Relaxed structures: Zr3Co4Si4

Biaxial strain was applied to Zr3Co4Si4 in the (001) plane. Positive strain is tensile. Indices refer to the conventional cell of the ordered crystal (Immm). The atoms and the rest of the lattice relaxed, so that the only stress is the imposed one.

Zr3Co4Si4 (Immm), -0.8% biaxial strain in the (001) plane, relaxed in r2SCAN (VASP):
{"group": "Immm", "cell": {"a": 3.742, "b": 6.374, "c": 12.719}, "sites": [["Co", "8l", 0, 0.2997, 0.3238], ["Si", "4h", 0, 0.1947, 0.5], ["Si", "4i", 0, 0, 0.2149], ["Zr", "2a", 0, 0, 0], ["Zr", "4j", 0, 0.5, 0.1285]]}

Zr3Co4Si4 (Immm), -0.8% biaxial strain in the (001) plane, relaxed in PBEsol (VASP):
{"group": "Immm", "cell": {"a": 3.724, "b": 6.346, "c": 12.66}, "sites": [["Co", "8l", 0, 0.3, 0.3241], ["Si", "4h", 0, 0.1952, 0.5], ["Si", "4i", 0, 0, 0.2151], ["Zr", "2a", 0, 0, 0], ["Zr", "4j", 0, 0.5, 0.1278]]}

Zr3Co4Si4 (Immm), -1.6% biaxial strain in the (001) plane, relaxed in r2SCAN (VASP):
{"group": "Immm", "cell": {"a": 3.712, "b": 6.323, "c": 12.782}, "sites": [["Co", "8l", 0, 0.299, 0.3239], ["Si", "4h", 0, 0.1945, 0.5], ["Si", "4i", 0, 0, 0.2144], ["Zr", "2a", 0, 0, 0], ["Zr", "4j", 0, 0.5, 0.1287]]}

Zr3Co4Si4 (Immm), -1.6% biaxial strain in the (001) plane, relaxed in PBEsol (VASP):
{"group": "Immm", "cell": {"a": 3.694, "b": 6.295, "c": 12.726}, "sites": [["Co", "8l", 0, 0.2992, 0.3243], ["Si", "4h", 0, 0.195, 0.5], ["Si", "4i", 0, 0, 0.2146], ["Zr", "2a", 0, 0, 0], ["Zr", "4j", 0, 0.5, 0.1281]]}

Zr3Co4Si4 (Immm), -2.4% biaxial strain in the (001) plane, relaxed in r2SCAN (VASP):
{"group": "Immm", "cell": {"a": 3.681, "b": 6.272, "c": 12.848}, "sites": [["Co", "8l", 0, 0.2983, 0.3241], ["Si", "4h", 0, 0.1943, 0.5], ["Si", "4i", 0, 0, 0.2139], ["Zr", "2a", 0, 0, 0], ["Zr", "4j", 0, 0.5, 0.1289]]}

Zr3Co4Si4 (Immm), -2.4% biaxial strain in the (001) plane, relaxed in PBEsol (VASP):
{"group": "Immm", "cell": {"a": 3.664, "b": 6.244, "c": 12.794}, "sites": [["Co", "8l", 0, 0.2984, 0.3245], ["Si", "4h", 0, 0.1948, 0.5], ["Si", "4i", 0, 0, 0.2141], ["Zr", "2a", 0, 0, 0], ["Zr", "4j", 0, 0.5, 0.1283]]}

Zr3Co4Si4 (Immm), -2.4% biaxial strain in the (001) plane, other dimensions held, relaxed in r2SCAN (VASP):
{"group": "Immm", "cell": {"a": 3.681, "b": 6.272, "c": 12.656}, "sites": [["Co", "8l", 0, 0.299, 0.3241], ["Si", "4h", 0, 0.1946, 0.5], ["Si", "4i", 0, 0, 0.2142], ["Zr", "2a", 0, 0, 0], ["Zr", "4j", 0, 0.5, 0.1284]]}

Zr3Co4Si4 (Immm), -2.4% biaxial strain in the (001) plane, other dimensions held, relaxed in PBEsol (VASP):
{"group": "Immm", "cell": {"a": 3.664, "b": 6.244, "c": 12.597}, "sites": [["Co", "8l", 0, 0.2992, 0.3244], ["Si", "4h", 0, 0.1952, 0.5], ["Si", "4i", 0, 0, 0.2144], ["Zr", "2a", 0, 0, 0], ["Zr", "4j", 0, 0.5, 0.1278]]}
